Relaxed structures: GaAlN2

A uniaxial stress strained GaAlN2 along [11-20]. Positive strain is tensile. The atoms and the rest of the lattice relaxed, so that the only stress is the imposed one.

GaAlN2 (P3m1), -1% uniaxial strain along [11-20], relaxed in PBEsol (VASP):
{"group": "Cm", "cell": {"a": 5.466, "b": 3.115, "c": 5.104, "beta": 90.02}, "sites": [["Al", "2a", 0.0003, 0, 0.5025], ["Ga", "2a", 0.3329, 0, 0.0002], ["N", "2a", 0.0014, 0, 0.1309], ["N", "2a", 0.3321, 0, 0.6164]]}

GaAlN2 (P3m1), +1% uniaxial strain along [11-20], relaxed in PBEsol (VASP):
{"group": "Cm", "cell": {"a": 5.432, "b": 3.178, "c": 5.087, "beta": 90.02}, "sites": [["Al", "2a", 0.0003, 0, 0.5033], ["Ga", "2a", 0.1662, 0.5, 0.0012], ["N", "2a", 0.0014, 0, 0.1299], ["N", "2a", 0.1654, 0.5, 0.6156]]}

GaAlN2 (P3m1), +2% uniaxial strain along [11-20], relaxed in PBEsol (VASP):
{"group": "Cm", "cell": {"a": 5.414, "b": 3.209, "c": 5.077, "beta": 90.03}, "sites": [["Al", "2a", 0.0006, 0, 0.5037], ["Ga", "2a", 0.1658, 0.5, 0.0016], ["N", "2a", 0.0028, 0, 0.1295], ["N", "2a", 0.1641, 0.5, 0.6152]]}

GaAlN2 (P3m1), +2% uniaxial strain along [11-20], other dimensions held, relaxed in PBEsol (VASP):
{"group": "Cm", "cell": {"a": 5.449, "b": 3.209, "c": 5.096, "beta": 90.0}, "sites": [["Al", "2a", 0.0004, 0, 0.4964], ["Ga", "2a", 0.1661, 0.5, 0.9984], ["N", "2a", 0.002, 0, 0.8705], ["N", "2a", 0.1648, 0.5, 0.3848]]}
